Relaxed structures: ZnGeAs2

In ZnGeAs2, one As atom in 16 was replaced by Si, Sn or Te. All runs used one cell of 32 atoms, in which the atoms and the lattice relaxed.

ZnGeAs2 (I-42d), relaxed in r2SCAN+SOC:
{"group": "I-42d", "cell": {"a": 5.679, "c": 11.176}, "sites": [["As", "8d", 0.2487, 0.25, 0.625], ["Ge", "4b", 0, 0, 0.5], ["Zn", "4a", 0, 0, 0]]}

Si substituting for As in ZnGeAs2 (I-42d), 1 in 16, relaxed in r2SCAN:
32
Lattice="-5.6461 5.6598 0.0062 -5.6461 -5.6598 0.0062 -5.6584 0 11.2459" pbc="T T T"
Ge -8.465 2.83 0.016
Ge -2.817 2.819 0.005
Zn -5.646 5.646 0.024
As -7.042 -4.241 1.433
As -9.863 -1.428 1.419
As -4.234 -1.407 1.408
As -7.062 1.399 1.412
Zn -5.606 -2.835 2.85
Ge -8.518 0.043 2.839
Ge -2.814 -0.004 2.824
Zn -5.657 2.83 2.816
As -7.071 -1.412 4.207
Si -9.885 1.433 4.226
As -4.239 1.408 4.22
As -7.054 4.247 4.238
Zn -8.468 -2.83 5.63
Ge -11.252 0.043 5.613
Ge -5.664 -0.004 5.615
Zn -8.518 2.825 5.596
As -9.907 -1.428 7.032
As -12.709 1.399 7.039
As -7.083 1.419 7.012
As -9.891 4.252 7.037
Ge -11.308 -2.841 8.44
Zn -8.479 -0.014 8.421
Ge -11.305 2.83 8.436
Zn -14.128 0.009 8.46
As -12.714 -1.427 9.849
As -7.068 -1.419 9.843
As -9.883 1.415 9.829
As -9.9 -4.245 9.862
Zn -11.301 0.009 11.238

Si substituting for As in ZnGeAs2 (I-42d), 1 in 16, relaxed in PBEsol:
32
Lattice="-5.6287 5.642 0.0055 -5.6287 -5.642 0.0055 -5.6396 0 11.2267" pbc="T T T"
Ge -8.439 2.82 0.017
Ge -2.809 2.808 0.005
Zn -5.628 5.626 0.026
As -7.006 -4.227 1.431
As -9.844 -1.424 1.419
As -4.234 -1.402 1.406
As -7.027 1.393 1.411
Zn -5.591 -2.824 2.842
Ge -8.494 0.045 2.838
Ge -2.804 -0.004 2.82
Zn -5.64 2.821 2.81
As -7.05 -1.42 4.197
Si -9.854 1.447 4.218
As -4.226 1.417 4.212
As -7.03 4.222 4.233
Zn -8.44 -2.821 5.619
Ge -11.215 0.045 5.597
Ge -5.647 -0.004 5.604
Zn -8.489 2.818 5.588
As -9.865 -1.424 7.017
As -12.682 1.393 7.024
As -7.074 1.415 6.999
As -9.846 4.24 7.024
Ge -11.271 -2.834 8.425
Zn -14.084 0.009 8.446
Zn -8.452 -0.017 8.404
Ge -11.27 2.82 8.418
As -9.869 -4.245 9.848
As -12.674 -1.411 9.831
As -7.045 -1.402 9.825
As -9.851 1.397 9.808
Zn -11.264 0.009 11.216

Sn substituting for As in ZnGeAs2 (I-42d), 1 in 16, relaxed in r2SCAN:
32
Lattice="-5.6766 5.6887 0.0188 -5.6766 -5.6887 0.0188 -5.7136 0 11.3544" pbc="T T T"
Ge -8.495 2.838 0.037
Zn -5.675 5.641 0.054
As -7.096 -4.282 1.439
As -9.899 -1.487 1.422
As -4.226 -1.369 1.381
As -7.051 1.397 1.396
Zn -5.76 -2.696 2.721
Ge -8.503 -0.014 2.771
Zn -5.678 2.831 2.845
Ge -2.836 0.008 2.862
As -7.13 -1.422 4.272
As -4.271 1.409 4.265
Sn -9.948 1.541 4.284
As -7.089 4.267 4.277
Zn -8.541 -2.858 5.704
Ge -5.706 0.008 5.668
Ge -11.392 -0.014 5.796
Zn -8.459 2.993 5.828
As -9.997 -1.487 7.146
As -7.123 1.407 7.11
As -12.844 1.397 7.172
As -9.993 4.32 7.168
Zn -8.545 -0.048 8.494
Ge -11.401 2.838 8.53
Ge -11.378 -2.897 8.579
Zn -14.243 0.019 8.631
As -7.128 -1.439 9.942
As -9.951 1.41 9.873
As -9.982 -4.279 10.03
As -12.805 -1.466 9.961
Zn -11.366 0.019 11.29
Ge -8.555 2.792 11.324

Sn substituting for As in ZnGeAs2 (I-42d), 1 in 16, relaxed in PBEsol:
32
Lattice="-5.6605 5.6651 0.0182 -5.6605 -5.6651 0.0182 -5.6963 0 11.3422" pbc="T T T"
Ge -8.468 2.823 0.039
Zn -5.659 5.612 0.057
As -7.064 -4.268 1.436
As -9.879 -1.479 1.425
As -4.223 -1.362 1.378
As -7.012 1.389 1.395
Zn -5.751 -2.68 2.708
Ge -8.477 -0.006 2.773
Zn -5.66 2.82 2.841
Ge -2.827 0.007 2.862
As -7.113 -1.43 4.268
As -4.259 1.417 4.26
Sn -9.919 1.561 4.278
As -7.065 4.236 4.271
Zn -8.518 -2.845 5.698
Ge -5.69 0.007 5.658
Ge -11.362 -0.006 5.784
Zn -8.427 2.985 5.83
As -9.96 -1.479 7.132
As -7.114 1.397 7.102
As -12.827 1.389 7.162
As -9.956 4.304 7.16
Zn -8.519 -0.053 8.482
Ge -11.371 2.823 8.518
Ge -11.344 -2.888 8.569
Zn -14.205 0.016 8.626
As -12.768 -1.449 9.95
As -7.107 -1.421 9.931
As -9.919 1.39 9.856
As -9.955 -4.275 10.025
Zn -11.33 0.016 11.273
Ge -8.53 2.777 11.312

Te substituting for As in ZnGeAs2 (I-42d), 1 in 16, relaxed in r2SCAN:
32
Lattice="-5.7281 5.7221 0.0195 -5.7281 -5.7221 0.0195 -5.7669 0 11.321" pbc="T T T"
Zn -5.737 5.713 0.029
As -7.188 -4.304 1.416
As -10.024 -1.467 1.412
As -4.278 -1.403 1.389
As -7.106 1.456 1.384
Zn -5.84 -2.728 2.708
Ge -8.472 -0.086 2.717
Ge -2.886 0.015 2.836
Zn -5.713 2.86 2.847
As -7.183 4.283 4.237
As -7.167 -1.439 4.288
Te -10.039 1.428 4.272
As -4.311 1.425 4.253
Zn -8.637 -2.862 5.677
Ge -5.735 0.015 5.669
Ge -11.606 -0.086 5.827
Zn -8.51 2.994 5.817
As -10.053 -1.467 7.132
As -7.162 1.418 7.108
As -10.071 4.319 7.136
As -12.971 1.456 7.16
Zn -8.613 -0.009 8.495
Ge -11.491 2.863 8.526
Ge -11.475 -2.885 8.55
Zn -14.367 0.006 8.577
As -12.922 -1.452 9.933
As -7.194 -1.437 9.913
As -10.051 1.416 9.882
As -10.065 -4.306 9.964
Ge -8.625 -2.859 11.32
Zn -11.478 0.006 11.289
Ge -8.641 2.837 11.296

Te substituting for As in ZnGeAs2 (I-42d), 1 in 16, relaxed in PBEsol:
32
Lattice="-5.7112 5.7061 0.0149 -5.7112 -5.7061 0.0149 -5.7408 0 11.2819" pbc="T T T"
Zn -5.719 5.696 0.023
As -7.148 -4.29 1.407
As -10.004 -1.46 1.399
As -4.271 -1.398 1.382
As -7.071 1.455 1.377
Zn -5.814 -2.724 2.7
Ge -8.443 -0.087 2.703
Ge -2.872 0.017 2.825
Zn -5.69 2.854 2.835
As -4.294 1.433 4.236
As -7.157 4.259 4.214
As -7.143 -1.448 4.274
Te -10.006 1.432 4.251
Ge -5.717 0.017 5.648
Zn -8.61 -2.852 5.653
Ge -11.568 -0.087 5.799
Zn -8.486 2.982 5.787
As -10.007 -1.46 7.104
As -7.152 1.416 7.081
As -12.94 1.455 7.125
As -10.029 4.308 7.106
Ge -11.438 -2.876 8.514
Zn -14.317 0.003 8.534
Zn -8.582 -0.01 8.464
Ge -11.45 2.853 8.492
As -10.014 1.4 9.848
As -10.027 -4.306 9.921
As -12.876 -1.432 9.892
As -7.165 -1.421 9.877
Ge -8.59 -2.853 11.277
Zn -11.435 0.003 11.25
Ge -8.603 2.83 11.255

Te substituting for As in ZnGeAs2 (I-42d), 1 in 16, relaxed in r2SCAN+SOC:
32
Lattice="-5.7279 5.7217 0.0213 -5.7279 -5.7217 0.0213 -5.7702 0 11.324" pbc="T T T"
Zn -5.737 5.713 0.031
As -7.188 -4.304 1.419
As -10.025 -1.467 1.416
As -4.279 -1.403 1.391
As -7.107 1.455 1.386
Zn -5.841 -2.727 2.709
Ge -8.472 -0.086 2.72
Ge -2.887 0.015 2.838
Zn -5.713 2.86 2.849
As -7.183 4.282 4.24
As -7.168 -1.439 4.291
Te -10.04 1.429 4.276
As -4.312 1.425 4.254
Zn -8.638 -2.862 5.681
Ge -5.737 0.015 5.671
Ge -11.607 -0.086 5.831
Zn -8.51 2.995 5.821
As -10.055 -1.467 7.136
As -7.163 1.418 7.111
As -10.073 4.319 7.14
As -12.973 1.455 7.165
Zn -8.615 -0.009 8.499
Ge -11.494 2.863 8.531
Ge -11.477 -2.884 8.555
Zn -14.369 0.007 8.583
As -12.925 -1.452 9.938
As -7.197 -1.437 9.916
As -10.054 1.415 9.886
As -10.068 -4.306 9.968
Ge -8.628 -2.858 11.324
Zn -11.481 0.007 11.293
Ge -8.644 2.838 11.299
